VMoAsP (Imm2)

VMoAsP was modelled from TiMoAsP (Imm2; itself made from NbAs by substitution) by replacing Ti by V.

We optimised the atoms and lattice with plane-wave PBEsol in VASP, keeping the symmetry. For comparison we relaxed it with the machine-learned potential SevenNet-l3i5.

Computing times, on virtual CPUs of a shared server
Method | k-points | One run
PBEsol (VASP) | 12×12×12 | 3.1 min on 1 CPU
LAK (VASP) | 12×12×12 | 3.1 min on 4 CPUs
SevenNet-l3i5 | n/a | under 1 s on 1 CPU
One run is the wall time to compute the 4-atom cell from scratch, at fixed geometry with those k-points, plus any analysis of its bands, orbitals and charges, which differs between methods.

The density of states is a broadened average over interpolated bands, and can be 20% or more from the value at the Fermi level itself. The formation energy's elemental references include orthorhombic P. The Fermi velocity is from interpolated bands, which at times puts it 10 to 20% too low.

Property | Method and value
Formation energy (eV/atom) | PBEsol gives −0.635, SevenNet-l3i5 gives −0.578
Volume per atom (Å³) | PBEsol gives 14.37, SevenNet-l3i5 gives 15.23
Bulk modulus (GPa) | SevenNet-l3i5 gives 160
Density of states at E_F (states/eV per atom) | PBEsol gives 0.52
Mean Fermi velocity (10⁵ m/s) | PBEsol gives 3.4

It has no band gap in PBEsol, and the states at the Fermi level are mainly V d and Mo d.

At 0 K, SevenNet-l3i5 finds no imaginary vibration in a supercell of 16 atoms.

The crystal is orthorhombic, Imm2 (No. 44), with a = 3.227 Å, b = 3.232 Å, c = 11.021 Å. Its sites are P 2b (0, 1/2, 0.3369); V 2a (0, 0, 0.4948); As 2a (0, 0, 0.0774); Mo 2b (1/2, 0, 0.2569).